Relaxed structures: Al2GaP2As

Biaxial strain was applied to Al2GaP2As in the (10-10) plane. Positive strain is tensile. Indices refer to the conventional cell of the ordered crystal (P3m1). The atoms and the rest of the lattice relaxed, so that the only stress is the imposed one.

Al2GaP2As (P3m1), -3% biaxial strain in the (10-10) plane, relaxed in PBE (VASP):
{"group": "Cm", "cell": {"a": 6.971, "b": 3.829, "c": 9.378, "beta": 90.89}, "sites": [["Al", "2a", 0.0022, 0, 0.0089], ["Al", "2a", 0.3346, 0, 0.3348], ["As", "2a", 0.4983, 0.5, 0.7503], ["Ga", "2a", 0.1689, 0.5, 0.6606], ["P", "2a", 0.1643, 0.5, 0.4107], ["P", "2a", 0.3317, 0, 0.0847]]}

Al2GaP2As (P3m1), -1.5% biaxial strain in the (10-10) plane, relaxed in PBE (VASP):
{"group": "Cm", "cell": {"a": 6.902, "b": 3.888, "c": 9.523, "beta": 90.44}, "sites": [["Al", "2a", 0.001, 0, 0.008], ["Al", "2a", 0.3339, 0, 0.3342], ["As", "2a", 0.4992, 0.5, 0.7508], ["Ga", "2a", 0.1678, 0.5, 0.6599], ["P", "2a", 0.1655, 0.5, 0.4116], ["P", "2a", 0.3326, 0, 0.0856]]}

Al2GaP2As (P3m1), +1.5% biaxial strain in the (10-10) plane, relaxed in PBE (VASP):
{"group": "Cm", "cell": {"a": 6.777, "b": 4.007, "c": 9.813, "beta": 90.42}, "sites": [["Al", "2a", 0.0008, 0, 0.0068], ["Al", "2a", 0.1672, 0.5, 0.3331], ["As", "2a", 0.4993, 0.5, 0.7514], ["Ga", "2a", 0.3344, 0, 0.6589], ["P", "2a", 0.1659, 0.5, 0.087], ["P", "2a", 0.3323, 0, 0.4129]]}

Al2GaP2As (P3m1), +3% biaxial strain in the (10-10) plane, relaxed in PBE (VASP):
{"group": "Cm", "cell": {"a": 6.72, "b": 4.066, "c": 9.958, "beta": 90.82}, "sites": [["Al", "2a", 0.0016, 0, 0.0064], ["Al", "2a", 0.1678, 0.5, 0.3327], ["As", "2a", 0.4987, 0.5, 0.7517], ["Ga", "2a", 0.3354, 0, 0.6585], ["P", "2a", 0.1652, 0.5, 0.0875], ["P", "2a", 0.3314, 0, 0.4132]]}

Al2GaP2As (P3m1), +3% biaxial strain in the (10-10) plane, other dimensions held, relaxed in PBE (VASP):
{"group": "Cm", "cell": {"a": 6.837, "b": 4.066, "c": 9.958, "beta": 90.0}, "sites": [["Al", "2a", 0.0014, 0, 0.9932], ["Al", "2a", 0.1677, 0.5, 0.667], ["As", "2a", 0.4986, 0.5, 0.2487], ["Ga", "2a", 0.3345, 0, 0.3411], ["P", "2a", 0.1658, 0.5, 0.9128], ["P", "2a", 0.3321, 0, 0.5871]]}
